Relaxed structures: ZrTiMnRu

In ZrTiMnRu, a fraction x of the Zr atoms was replaced by Hf. Every composition used one cell of 16 atoms with 4 of these sites, and the atoms and the lattice relaxed.

ZrTiMnRu (F-43m), spin-polarized, relaxed in PBEsol (VASP):
{"group": "F-43m", "cell": {"a": 6.193}, "sites": [["Mn", "4d", 0.25, 0.25, 0.75], ["Ru", "4c", 0.25, 0.25, 0.25], ["Ti", "4b", 0, 0, 0.5], ["Zr", "4a", 0, 0, 0]]}

ZrTiMnRu (F-43m), spin-polarized, relaxed in r2SCAN (our DFT code) (doubtful):
{"group": "F-43m", "cell": {"a": 6.308}, "sites": [["Mn", "4d", 0.25, 0.25, 0.75], ["Ru", "4c", 0.25, 0.25, 0.25], ["Ti", "4b", 0, 0, 0.5], ["Zr", "4a", 0, 0, 0]]}

HfZr3Ti4Mn4Ru4 (P-43m), spin-polarized, relaxed in r2SCAN (our DFT code) (doubtful):
{"group": "P-43m", "cell": {"a": 6.293}, "sites": [["Hf", "1a", 0, 0, 0], ["Mn", "4e", 0.2498, 0.2498, 0.7502], ["Ru", "4e", 0.2492, 0.2492, 0.2492], ["Ti", "1b", 0.5, 0.5, 0.5], ["Ti", "3d", 0, 0, 0.5], ["Zr", "3c", 0, 0.5, 0.5]]}

HfZrTi2Mn2Ru2 (P-4m2), spin-polarized, relaxed in r2SCAN (our DFT code) (doubtful):
{"group": "P-4m2", "cell": {"a": 4.433, "c": 6.27}, "sites": [["Hf", "1a", 0, 0, 0], ["Mn", "2g", 0, 0.5, 0.2496], ["Ru", "2g", 0, 0.5, 0.7514], ["Ti", "1b", 0.5, 0.5, 0], ["Ti", "1d", 0, 0, 0.5], ["Zr", "1c", 0.5, 0.5, 0.5]]}

Hf3ZrTi4Mn4Ru4 (P-43m), spin-polarized, relaxed in r2SCAN (our DFT code) (doubtful):
{"group": "P-43m", "cell": {"a": 6.259}, "sites": [["Hf", "3d", 0, 0, 0.5], ["Mn", "4e", 0.2498, 0.2498, 0.2498], ["Ru", "4e", 0.2493, 0.2493, 0.7507], ["Ti", "1a", 0, 0, 0], ["Ti", "3c", 0, 0.5, 0.5], ["Zr", "1b", 0.5, 0.5, 0.5]]}

HfTiMnRu (F-43m), spin-polarized, relaxed in PBEsol (VASP):
{"group": "F-43m", "cell": {"a": 6.164}, "sites": [["Hf", "4a", 0, 0, 0], ["Mn", "4d", 0.25, 0.25, 0.75], ["Ru", "4c", 0.25, 0.25, 0.25], ["Ti", "4b", 0, 0, 0.5]]}

HfTiMnRu (F-43m), spin-polarized, relaxed in r2SCAN (our DFT code) (doubtful):
{"group": "F-43m", "cell": {"a": 6.249}, "sites": [["Hf", "4a", 0, 0, 0], ["Mn", "4d", 0.25, 0.25, 0.75], ["Ru", "4c", 0.25, 0.25, 0.25], ["Ti", "4b", 0, 0, 0.5]]}
